Tetragonal RuCd2 from first principles

This crystal was modelled from RuSn2 (I4/mcm) by replacing Sn by Cd.

The geometry is from r2SCAN (our DFT code, 500 eV cutoff) under symmetry constraints. Values from the hybrid HSE06 (our DFT code) follow a separate relaxation.

Computing times, on virtual CPUs of a shared AMD EPYC server
Method | k-points | One run
r2SCAN (our DFT code) | 9×9×9 | 63 s on 1 CPU
r2SCAN+D3(BJ) (our DFT code) | 9×9×9 | 42 s on 1 CPU
HSE06 (our DFT code) | 7×7×7 | 74 s on 6 CPUs
HISS (our DFT code) | 7×7×7 | 55 s on 6 CPUs
One run is the wall time to compute the 6-atom cell from scratch, at fixed geometry with those k-points, plus any analysis of its bands, orbitals and charges, which differs between methods.

The cell's proportions changed by 26% as it relaxed. The plasma energy is the unscreened one, from the bands' slopes on the Fermi surface, which was sampled on a fine grid of its own, and not on the k-mesh. It is not the plasmon's energy, which is shifted by transitions between bands. Among metals that have been measured, Drude fits to optical data mostly come within 10% of such values for simple and noble metals. They are up to about 40% lower for transition metals and their compounds, and lower still for strongly correlated ones. The mean over directions is a root mean square. The product ρλ of resistivity and mean free path follows from the Fermi surface alone, which was sampled on a fine grid of its own, and not on the k-mesh. It assumes one mean free path λ for all electrons, and gives neither ρ nor λ by itself. The smaller it is, the less resistivity a thin film's or wire's surfaces add. As a guide to real films it is rough: among metals that have been measured, fits to resistivity against thickness match it for some, and are larger for most, at times tenfold. The mean over directions is a harmonic one, and can be far from the value in any one direction: here the values in the basal plane and along c differ by a factor of up to 2.0. HSE06 tends to make a metal's bands too wide and its moments too large, so a GGA is often nearer to measurement.

The crystal is tetragonal (I4/mcm). Its primitive cell in JSON:
{"lattice_angstrom": [[-3.4391, 3.4391, 2.4336], [3.4391, -3.4391, 2.4336], [3.4391, 3.4391, -2.4336]], "species": ["Ru", "Ru", "Cd", "Cd", "Cd", "Cd"], "fractional": [[0.25, 0.25, 0.0], [0.75, 0.75, 0.0], [0.6632, 0.1632, 0.8264], [0.3368, 0.8368, 0.1736], [0.1632, 0.3368, 0.5], [0.8368, 0.6632, 0.5]]}

At 0 K, PBEsol in our DFT code finds an imaginary vibration in a supercell of 48 atoms, which may only come from too few k-points, though PBEsol in the program VASP finds no imaginary vibration at the zone centre. In r2SCAN it is unstable against its elements.

Property | r2SCAN | HSE06
Formation energy (eV/atom) | 0.255 | 0.218
Volume per atom (Å³) | 19.19 | 19.09
Drude plasma energy (mean over directions), in eV | 5.75 | n/a
Resistivity times mean free path, ρλ (mean over directions), in 10⁻¹⁶ Ω m² | 10.1 | n/a

It has no band gap in r2SCAN. It has none in HSE06 or HISS either. GAM in the program VASP disagrees on the formation energy, giving 0.393 eV/atom.